Relaxed structures: BaSrSbVO6

In BaSrSbVO6, one Sr atom in 4 was replaced by Rb or La. All runs used one cell of 40 atoms, in which the atoms and the lattice relaxed.

Rb substituting for Sr in BaSrSbVO6 (F-43m), 1 in 4, spin-polarized, relaxed in PBEsol (Quantum ESPRESSO):
{"group": "P-43m", "cell": {"a": 7.992}, "sites": [["Ba", "1b", 0.5, 0.5, 0.5], ["Ba", "3d", 0, 0, 0.5], ["O", "12i", 0.0014, 0.2594, 0.7406], ["O", "12i", 0.2514, 0.2514, 0.5007], ["Rb", "1a", 0, 0, 0], ["Sb", "4e", 0.2501, 0.2501, 0.2501], ["Sr", "3c", 0, 0.5, 0.5], ["V", "4e", 0.249, 0.249, 0.751]]}

La substituting for Sr in BaSrSbVO6 (F-43m), 1 in 4, spin-polarized, relaxed in PBEsol (Quantum ESPRESSO):
{"group": "P-43m", "cell": {"a": 8.02}, "sites": [["Ba", "1b", 0.5, 0.5, 0.5], ["Ba", "3d", 0, 0, 0.5], ["La", "1a", 0, 0, 0], ["O", "12i", 0.0007, 0.2429, 0.2429], ["O", "12i", 0.2484, 0.2484, 0.4989], ["Sb", "4e", 0.2499, 0.2499, 0.2499], ["Sr", "3c", 0, 0.5, 0.5], ["V", "4e", 0.2506, 0.2506, 0.7494]]}
